Computed properties of Hf3Ru6InGa2 (Immm)

Hf3Ru6InGa2 was built from HfRu2In (Fm-3m) by replacing 66.7% of the In by Ga in an ordered pattern.

How was it computed?
r2SCAN: meta-GGA DFT, gave the structure
HSE06: hybrid DFT, relaxed for itself
PBEsol: plane-wave DFT, relaxed for itself

Computing times, on virtual CPUs of a shared AMD EPYC server
Method | k-points | One run
r2SCAN | 7×7×7 | 2.3 min on 1 CPU
PBEsol | 7×7×7 | 78 s on 1 CPU
r2SCAN+SOC | 7×7×7 | 85 s on 6 CPUs
HSE06 | 7×7×7 | 48 s on 16 CPUs
PBEsol+DMFT (w2dynamics) | 8×8×8 | not given
One run is the wall time to compute the 12-atom cell from scratch, at fixed geometry with those k-points, plus any analysis of its bands, orbitals and charges, which differs between methods. DMFT's k-points and times are for primitive cells, which can have fewer atoms, and one run covers its bands and all the iterations of its loop.

HSE06 tends to make a metal's bands too wide and its moments too large, so a GGA is often nearer to measurement. The density of states is a broadened average over interpolated bands, and can be 20% or more from the value at the Fermi level itself.

Where are the atoms?
The crystal is orthorhombic (Immm). Its primitive cell in fractional coordinates:
a, b, c = 4.452, 6.304, 7.715 Å; α, β, γ = 114.12°, 106.77°, 90°
Ru 0.8302 0.0755 0.6604
Ru 0.1698 0.415 0.3396
Ru 0.5 0.7603 0
Ru 0.5 0.2397 0
Ru 0.8302 0.585 0.6604
Ru 0.1698 0.9245 0.3396
Ga 0.6674 0.1674 0.3348
Ga 0.3326 0.8326 0.6652
In 0 0.5 0
Hf 0 0 0
Hf 0.3332 0.3332 0.6664
Hf 0.6668 0.6668 0.3336

What does the calculation predict?
Property | Method and value
Formation energy (eV/atom) | r2SCAN gives −0.584, HSE06 gives −0.708, PBEsol gives −0.508
Volume per atom (Å³) | r2SCAN gives 15.62, HSE06 gives 15.58, PBEsol gives 15.38
Bulk modulus (GPa) | PBEsol gives 212
Density of states within 0.4 eV of E_F (states/eV per atom) | r2SCAN gives 0.85, HSE06 gives 0.64, PBEsol gives 0.88

It has no band gap in r2SCAN, and the states at the Fermi level are mainly Ru d. It has none in HSE06 either. Dynamical mean-field theory (PBEsol+DMFT in w2dynamics; U = 4.7 eV and J = 0.62 eV on Ru d) describes the paramagnet at 600 K. Such results depend on U and J. The paramagnet is a Fermi liquid. It has a mass enhancement of 1.1 and no large unscreened d moment.

What is known of its stability?
At 0 K, r2SCAN finds no imaginary vibration at the zone centre. Its r2SCAN energy of mixing from HfRu2In and HfRu2Ga in the Fm-3m structure is +8 meV/atom.